Computed properties of ZrTi2N3 (P-6m2)

ZrTi2N3 was built from ZrNb2N3 (P-6m2; itself made from NbN by substitution) by replacing Nb by Ti.

Method
The geometry is from r2SCAN (our DFT code, 500 eV cutoff) under symmetry constraints. Values from the hybrid HSE06 (our DFT code) follow a separate relaxation.

Computing times, on virtual CPUs of a shared AMD EPYC server
Method | k-points | One run
r2SCAN (our DFT code) | 12×12×2 | 52 s on 1 CPU
r2SCAN+SOC (our DFT code) | 12×12×2 | 2.2 min on 1 CPU
HSE06 (our DFT code) | 11×11×2 | 67 s on 4 CPUs
One run is the wall time to compute the 12-atom cell from scratch, at fixed geometry with those k-points, plus any analysis of its bands, orbitals and charges, which differs between methods.

In a related crystal, the resistivity from phonons at 300 K (mean over directions) still moved with denser meshes of phonons and over the Fermi surface. The resistivity is only the part that phonons cause in a perfect, ordered crystal, by the Boltzmann equation with harmonic phonons and no thermal expansion. In tests, half of 74 compounds measured 1.1 to 2 times r2SCAN's value, or 1.2 to 2.1 times PBEsol's, in part from their defects. A quarter measured more, carbides often several times as much, and a few about a third less than was computed. The mean over directions is the inverse of the mean conductivity, and is near a polycrystal's value. HSE06 tends to make a metal's bands too wide and its moments too large, so a GGA is often nearer to measurement.

Structure
The crystal is hexagonal (P-6m2). Its primitive cell in POSCAR format:
ZrTi2N3
1.0
3.0198 0 0
-1.5099 2.6152 0
0 0 15.7315
N Zr Ti
6 2 4
Direct
0 0 0.7411
0 0 0.5804
0 0 0.0801
0 0 0.9199
0 0 0.4196
0 0 0.2589
0.6667 0.3333 0.8304
0.6667 0.3333 0.1696
0.3333 0.6667 0.6607
0.3333 0.6667 0
0.6667 0.3333 0.5
0.3333 0.6667 0.3393

Properties
Formation energy (eV/atom): r2SCAN gives −1.791, HSE06 gives −1.700
Volume per atom (Å³): r2SCAN gives 10.35, HSE06 gives 10.17
Resistivity from phonons at 300 K (mean over directions), in μΩ cm: r2SCAN gives 23.0

It has no band gap in r2SCAN, and the states at the Fermi level are mainly Ti d and Zr d. It has none in HSE06 either. GAM in the program VASP disagrees on the formation energy, giving −0.936 eV/atom.

Stability
At 0 K, r2SCAN finds no imaginary vibration in a supercell of 600 atoms.